Computed properties of AsAl4B3N8 (P3m1)

This crystal was modelled from GaAl4B3N8 (P3m1; itself made from BN by substitution) by replacing Ga by As.

Method
The geometry is from r2SCAN+D3(BJ) (VASP, 520 eV cutoff) under symmetry constraints. Single-point runs followed with G0W0@r2SCAN (VASP).

Computing times, on virtual CPUs of a shared Intel Xeon server
Method | k-points | One run
r2SCAN+D3(BJ) (VASP) | 13×13×1 | 4.4 min on 1 CPU
r2SCAN-L (VASP) | 13×13×1 | 6.3 min on 1 CPU
r2SCAN (VASP) | 13×13×1 | 22 min on 1 CPU
HSE06+D3(BJ) (VASP) | 7×7×1 | 7.4 min on 8 CPUs
N12-SX (VASP) | 7×7×1 | 6.8 min on 8 CPUs
G0W0@r2SCAN (VASP) | 6×6×1 | 58 min on 16 CPUs
evGW@r2SCAN (VASP) | 6×6×1 | 21 min on 16 CPUs
One run is the wall time to compute the 16-atom cell from scratch, at fixed geometry with those k-points, plus any analysis of its bands, orbitals and charges, which differs between methods.

A machine-learned potential finds that this structure, once disturbed, distorts and gains at least 424 meV per atom. The G0W0@r2SCAN gap is rough, as its basis and k-mesh aren't fully converged.

Structure
data_AsAl4B3N8
_symmetry_space_group_name_H-M 'P3m1'
_symmetry_Int_Tables_number 156
_cell_length_a 2.9
_cell_length_b 2.9
_cell_length_c 28.686
_cell_angle_alpha 90
_cell_angle_beta 90
_cell_angle_gamma 120
loop_
_atom_site_label
_atom_site_fract_x
_atom_site_fract_y
_atom_site_fract_z
B1 0 0 0.191
B2 0 0 0.9276
B3 0 0 0.8108
N1 0.6667 0.3333 0.0838
N2 0.3333 0.6667 0.1912
N3 0.6667 0.3333 0.3124
N4 0.3333 0.6667 0.4384
N5 0.6667 0.3333 0.5645
N6 0.3333 0.6667 0.6907
N7 0.6667 0.3333 0.8111
N8 0.3333 0.6667 0.9278
Al1 0 0 0.4368
Al2 0 0 0.311
Al3 0 0 0.6891
Al4 0 0 0.5629
As1 0 0 0.0508

Properties
Band gap (eV): r2SCAN+D3(BJ) gives 0.78, G0W0@r2SCAN gives 2.23
Formation energy (eV/atom): r2SCAN+D3(BJ) gives −0.471
Volume per atom (Å³): r2SCAN+D3(BJ) gives 13.06
Harmonic-mean electron mass (m_e): r2SCAN+D3(BJ) gives 0.742

In r2SCAN+D3(BJ) the gap is indirect; the valence edge is mainly N p; the conduction edge is mainly N p and As p. evGW@r2SCAN tends to overestimate gaps. The self-consistent evGW@r2SCAN in the program VASP gives a band gap of 2.68 eV. The machine-learned potential PET-OMAD-S+D3(BJ) has no result, as it relaxes the crystal to another structure.